Relaxed structures: VCoNiSi3

A uniaxial stress strained VCoNiSi3 along [0001]. Positive strain is tensile. Indices refer to the conventional cell of the ordered crystal (R3m). The atoms and the rest of the lattice relaxed, so that the only stress is the imposed one.

VCoNiSi3 (R3m), +1.2% uniaxial strain along [0001], relaxed in r2SCAN:
{"group": "R3m", "cell": {"a": 3.771, "c": 38.079}, "sites": [["Co", "3a", 0, 0, 0.2497], ["Co", "3a", 0, 0, 0.75], ["Ni", "3a", 0, 0, 0.0004], ["Ni", "3a", 0, 0, 0.5002], ["Si", "3a", 0, 0, 0.0621], ["Si", "3a", 0, 0, 0.3107], ["Si", "3a", 0, 0, 0.5632], ["Si", "3a", 0, 0, 0.6883], ["Si", "3a", 0, 0, 0.8118], ["Si", "3a", 0, 0, 0.9383], ["V", "3a", 0, 0, 0.1884], ["V", "3a", 0, 0, 0.4368]]}

VCoNiSi3 (R3m), +1.2% uniaxial strain along [0001], relaxed in PBEsol:
{"group": "R3m", "cell": {"a": 3.762, "c": 38.061}, "sites": [["Co", "3a", 0, 0, 0.2498], ["Co", "3a", 0, 0, 0.7503], ["Ni", "3a", 0, 0, 0.5], ["Ni", "3a", 0, 0, 0.9994], ["Si", "3a", 0, 0, 0.0617], ["Si", "3a", 0, 0, 0.1882], ["Si", "3a", 0, 0, 0.3115], ["Si", "3a", 0, 0, 0.4374], ["Si", "3a", 0, 0, 0.6894], ["Si", "3a", 0, 0, 0.9374], ["V", "3a", 0, 0, 0.563], ["V", "3a", 0, 0, 0.8118]]}

VCoNiSi3 (R3m), +2.4% uniaxial strain along [0001], relaxed in r2SCAN:
{"group": "R3m", "cell": {"a": 3.76, "c": 38.531}, "sites": [["Co", "3a", 0, 0, 0.25], ["Co", "3a", 0, 0, 0.7502], ["Ni", "3a", 0, 0, 0.5], ["Ni", "3a", 0, 0, 0.9995], ["Si", "3a", 0, 0, 0.0614], ["Si", "3a", 0, 0, 0.1883], ["Si", "3a", 0, 0, 0.3114], ["Si", "3a", 0, 0, 0.4372], ["Si", "3a", 0, 0, 0.6895], ["Si", "3a", 0, 0, 0.938], ["V", "3a", 0, 0, 0.5631], ["V", "3a", 0, 0, 0.8114]]}

VCoNiSi3 (R3m), +2.4% uniaxial strain along [0001], relaxed in PBEsol:
{"group": "R3m", "cell": {"a": 3.751, "c": 38.512}, "sites": [["Co", "3a", 0, 0, 0.2498], ["Co", "3a", 0, 0, 0.7502], ["Ni", "3a", 0, 0, 0.0007], ["Ni", "3a", 0, 0, 0.4998], ["Si", "3a", 0, 0, 0.0624], ["Si", "3a", 0, 0, 0.3104], ["Si", "3a", 0, 0, 0.5622], ["Si", "3a", 0, 0, 0.6889], ["Si", "3a", 0, 0, 0.8116], ["Si", "3a", 0, 0, 0.9385], ["V", "3a", 0, 0, 0.1883], ["V", "3a", 0, 0, 0.437]]}

VCoNiSi3 (R3m), +3.6% uniaxial strain along [0001], relaxed in r2SCAN:
{"group": "R3m", "cell": {"a": 3.75, "c": 38.982}, "sites": [["Co", "3a", 0, 0, 0.25], ["Co", "3a", 0, 0, 0.75], ["Ni", "3a", 0, 0, 0.0006], ["Ni", "3a", 0, 0, 0.4998], ["Si", "3a", 0, 0, 0.0619], ["Si", "3a", 0, 0, 0.3103], ["Si", "3a", 0, 0, 0.5625], ["Si", "3a", 0, 0, 0.6889], ["Si", "3a", 0, 0, 0.8115], ["Si", "3a", 0, 0, 0.9389], ["V", "3a", 0, 0, 0.1887], ["V", "3a", 0, 0, 0.4369]]}

VCoNiSi3 (R3m), +3.6% uniaxial strain along [0001], relaxed in PBEsol:
{"group": "R3m", "cell": {"a": 3.74, "c": 38.963}, "sites": [["Co", "3a", 0, 0, 0.25], ["Co", "3a", 0, 0, 0.7503], ["Ni", "3a", 0, 0, 0.0008], ["Ni", "3a", 0, 0, 0.4995], ["Si", "3a", 0, 0, 0.0624], ["Si", "3a", 0, 0, 0.3102], ["Si", "3a", 0, 0, 0.5618], ["Si", "3a", 0, 0, 0.6892], ["Si", "3a", 0, 0, 0.8114], ["Si", "3a", 0, 0, 0.9387], ["V", "3a", 0, 0, 0.1885], ["V", "3a", 0, 0, 0.4371]]}

VCoNiSi3 (R3m), +3.6% uniaxial strain along [0001], other dimensions held, relaxed in r2SCAN:
{"group": "R3m", "cell": {"a": 3.781, "c": 38.982}, "sites": [["Co", "3a", 0, 0, 0.2499], ["Co", "3a", 0, 0, 0.7502], ["Ni", "3a", 0, 0, 0.5001], ["Ni", "3a", 0, 0, 0.9994], ["Si", "3a", 0, 0, 0.0613], ["Si", "3a", 0, 0, 0.1884], ["Si", "3a", 0, 0, 0.3112], ["Si", "3a", 0, 0, 0.4374], ["Si", "3a", 0, 0, 0.6896], ["Si", "3a", 0, 0, 0.9379], ["V", "3a", 0, 0, 0.5631], ["V", "3a", 0, 0, 0.8114]]}

VCoNiSi3 (R3m), +3.6% uniaxial strain along [0001], other dimensions held, relaxed in PBEsol:
{"group": "R3m", "cell": {"a": 3.773, "c": 38.963}, "sites": [["Co", "3a", 0, 0, 0.2497], ["Co", "3a", 0, 0, 0.7502], ["Ni", "3a", 0, 0, 0.5004], ["Ni", "3a", 0, 0, 0.9992], ["Si", "3a", 0, 0, 0.0615], ["Si", "3a", 0, 0, 0.1884], ["Si", "3a", 0, 0, 0.3109], ["Si", "3a", 0, 0, 0.4381], ["Si", "3a", 0, 0, 0.6897], ["Si", "3a", 0, 0, 0.9374], ["V", "3a", 0, 0, 0.563], ["V", "3a", 0, 0, 0.8116]]}
